Relaxed structures: Cu2InAlO4

Biaxial strain was applied to Cu2InAlO4 in the (0001) plane. Positive strain is tensile. The atoms and the rest of the lattice relaxed, so that the only stress is the imposed one.

Cu2InAlO4 (P-3m1), -1.6% biaxial strain in the (0001) plane, relaxed in PBEsol (VASP):
{"group": "P-3m1", "cell": {"a": 3.02, "c": 11.628}, "sites": [["Al", "1a", 0, 0, 0], ["Cu", "2d", "1/3", "2/3", 0.7624], ["In", "1b", 0, 0, 0.5], ["O", "2d", "1/3", "2/3", 0.6045], ["O", "2d", "1/3", "2/3", 0.9212]]}

Cu2InAlO4 (P-3m1), -0.8% biaxial strain in the (0001) plane, relaxed in PBEsol (VASP):
{"group": "P-3m1", "cell": {"a": 3.044, "c": 11.583}, "sites": [["Al", "1a", 0, 0, 0], ["Cu", "2d", "1/3", "2/3", 0.7622], ["In", "1b", 0, 0, 0.5], ["O", "2d", "1/3", "2/3", 0.6037], ["O", "2d", "1/3", "2/3", 0.9215]]}

Cu2InAlO4 (P-3m1), +0.8% biaxial strain in the (0001) plane, relaxed in PBEsol (VASP):
{"group": "P-3m1", "cell": {"a": 3.093, "c": 11.491}, "sites": [["Al", "1a", 0, 0, 0], ["Cu", "2d", "1/3", "2/3", 0.7618], ["In", "1b", 0, 0, 0.5], ["O", "2d", "1/3", "2/3", 0.6022], ["O", "2d", "1/3", "2/3", 0.9221]]}

Cu2InAlO4 (P-3m1), +1.6% biaxial strain in the (0001) plane, relaxed in PBEsol (VASP):
{"group": "P-3m1", "cell": {"a": 3.118, "c": 11.445}, "sites": [["Al", "1a", 0, 0, 0], ["Cu", "2d", "1/3", "2/3", 0.7617], ["In", "1b", 0, 0, 0.5], ["O", "2d", "1/3", "2/3", 0.6015], ["O", "2d", "1/3", "2/3", 0.9224]]}

Cu2InAlO4 (P-3m1), +1.6% biaxial strain in the (0001) plane, other dimensions held, relaxed in PBEsol (VASP):
{"group": "P-3m1", "cell": {"a": 3.118, "c": 11.53}, "sites": [["Al", "1a", 0, 0, 0], ["Cu", "2d", "1/3", "2/3", 0.7616], ["In", "1b", 0, 0, 0.5], ["O", "2d", "1/3", "2/3", 0.6017], ["O", "2d", "1/3", "2/3", 0.9221]]}
